Relaxed structures: HfNb2Si2C5

Biaxial strain was applied to HfNb2Si2C5 in the (0001) plane. Positive strain is tensile. Indices refer to the conventional cell of the ordered crystal (R3m). The atoms and the rest of the lattice relaxed, so that the only stress is the imposed one.

HfNb2Si2C5 (R3m), relaxed in PBEsol (VASP):
{"group": "R3m", "cell": {"a": 3.271, "c": 41.551}, "sites": [["C", "3a", 0, 0, 0.0013], ["C", "3a", 0, 0, 0.1311], ["C", "3a", 0, 0, 0.405], ["C", "3a", 0, 0, 0.5932], ["C", "3a", 0, 0, 0.8685], ["Hf", "3a", 0, 0, 0.9481], ["Nb", "3a", 0, 0, 0.3526], ["Nb", "3a", 0, 0, 0.8171], ["Si", "3a", 0, 0, 0.0844], ["Si", "3a", 0, 0, 0.5487]]}

HfNb2Si2C5 (R3m), -1.5% biaxial strain in the (0001) plane, relaxed in r2SCAN (VASP):
{"group": "R3m", "cell": {"a": 3.239, "c": 42.08}, "sites": [["C", "3a", 0, 0, 0.0008], ["C", "3a", 0, 0, 0.1308], ["C", "3a", 0, 0, 0.4053], ["C", "3a", 0, 0, 0.5928], ["C", "3a", 0, 0, 0.8685], ["Hf", "3a", 0, 0, 0.948], ["Nb", "3a", 0, 0, 0.3528], ["Nb", "3a", 0, 0, 0.8174], ["Si", "3a", 0, 0, 0.0847], ["Si", "3a", 0, 0, 0.5489]]}

HfNb2Si2C5 (R3m), -1.5% biaxial strain in the (0001) plane, relaxed in PBEsol (VASP):
{"group": "R3m", "cell": {"a": 3.222, "c": 41.992}, "sites": [["C", "3a", 0, 0, 0.1317], ["C", "3a", 0, 0, 0.4072], ["C", "3a", 0, 0, 0.5949], ["C", "3a", 0, 0, 0.8693], ["C", "3a", 0, 0, 0.999], ["Hf", "3a", 0, 0, 0.0516], ["Nb", "3a", 0, 0, 0.1826], ["Nb", "3a", 0, 0, 0.6469], ["Si", "3a", 0, 0, 0.4514], ["Si", "3a", 0, 0, 0.9156]]}

HfNb2Si2C5 (R3m), -3% biaxial strain in the (0001) plane, relaxed in r2SCAN (VASP):
{"group": "R3m", "cell": {"a": 3.19, "c": 42.483}, "sites": [["C", "3a", 0, 0, 0.1316], ["C", "3a", 0, 0, 0.4075], ["C", "3a", 0, 0, 0.5946], ["C", "3a", 0, 0, 0.8696], ["C", "3a", 0, 0, 0.9995], ["Hf", "3a", 0, 0, 0.0518], ["Nb", "3a", 0, 0, 0.1823], ["Nb", "3a", 0, 0, 0.6467], ["Si", "3a", 0, 0, 0.4511], ["Si", "3a", 0, 0, 0.9153]]}

HfNb2Si2C5 (R3m), -3% biaxial strain in the (0001) plane, relaxed in PBEsol (VASP):
{"group": "R3m", "cell": {"a": 3.172, "c": 42.42}, "sites": [["C", "3a", 0, 0, 0.1318], ["C", "3a", 0, 0, 0.4076], ["C", "3a", 0, 0, 0.5948], ["C", "3a", 0, 0, 0.8697], ["C", "3a", 0, 0, 0.9993], ["Hf", "3a", 0, 0, 0.0513], ["Nb", "3a", 0, 0, 0.1823], ["Nb", "3a", 0, 0, 0.6464], ["Si", "3a", 0, 0, 0.4514], ["Si", "3a", 0, 0, 0.9155]]}

HfNb2Si2C5 (R3m), -4.5% biaxial strain in the (0001) plane, relaxed in r2SCAN (VASP):
{"group": "R3m", "cell": {"a": 3.141, "c": 42.877}, "sites": [["C", "3a", 0, 0, 0.1317], ["C", "3a", 0, 0, 0.4079], ["C", "3a", 0, 0, 0.5945], ["C", "3a", 0, 0, 0.87], ["C", "3a", 0, 0, 0.9998], ["Hf", "3a", 0, 0, 0.0515], ["Nb", "3a", 0, 0, 0.182], ["Nb", "3a", 0, 0, 0.6463], ["Si", "3a", 0, 0, 0.4511], ["Si", "3a", 0, 0, 0.9152]]}

HfNb2Si2C5 (R3m), -4.5% biaxial strain in the (0001) plane, relaxed in PBEsol (VASP):
{"group": "R3m", "cell": {"a": 3.123, "c": 42.839}, "sites": [["C", "3a", 0, 0, 0.0004], ["C", "3a", 0, 0, 0.1299], ["C", "3a", 0, 0, 0.4053], ["C", "3a", 0, 0, 0.5921], ["C", "3a", 0, 0, 0.8681], ["Hf", "3a", 0, 0, 0.9489], ["Nb", "3a", 0, 0, 0.3541], ["Nb", "3a", 0, 0, 0.818], ["Si", "3a", 0, 0, 0.0846], ["Si", "3a", 0, 0, 0.5486]]}

HfNb2Si2C5 (R3m), -4.5% biaxial strain in the (0001) plane, other dimensions held, relaxed in r2SCAN (VASP):
{"group": "R3m", "cell": {"a": 3.141, "c": 41.673}, "sites": [["C", "3a", 0, 0, 0.1315], ["C", "3a", 0, 0, 0.4077], ["C", "3a", 0, 0, 0.5944], ["C", "3a", 0, 0, 0.8699], ["C", "3a", 0, 0, 0.9996], ["Hf", "3a", 0, 0, 0.0516], ["Nb", "3a", 0, 0, 0.1822], ["Nb", "3a", 0, 0, 0.6463], ["Si", "3a", 0, 0, 0.4513], ["Si", "3a", 0, 0, 0.9154]]}

HfNb2Si2C5 (R3m), -4.5% biaxial strain in the (0001) plane, other dimensions held, relaxed in PBEsol (VASP):
{"group": "R3m", "cell": {"a": 3.123, "c": 41.551}, "sites": [["C", "3a", 0, 0, 0.0006], ["C", "3a", 0, 0, 0.13], ["C", "3a", 0, 0, 0.4054], ["C", "3a", 0, 0, 0.5923], ["C", "3a", 0, 0, 0.8684], ["Hf", "3a", 0, 0, 0.9488], ["Nb", "3a", 0, 0, 0.3539], ["Nb", "3a", 0, 0, 0.8178], ["Si", "3a", 0, 0, 0.0844], ["Si", "3a", 0, 0, 0.5484]]}
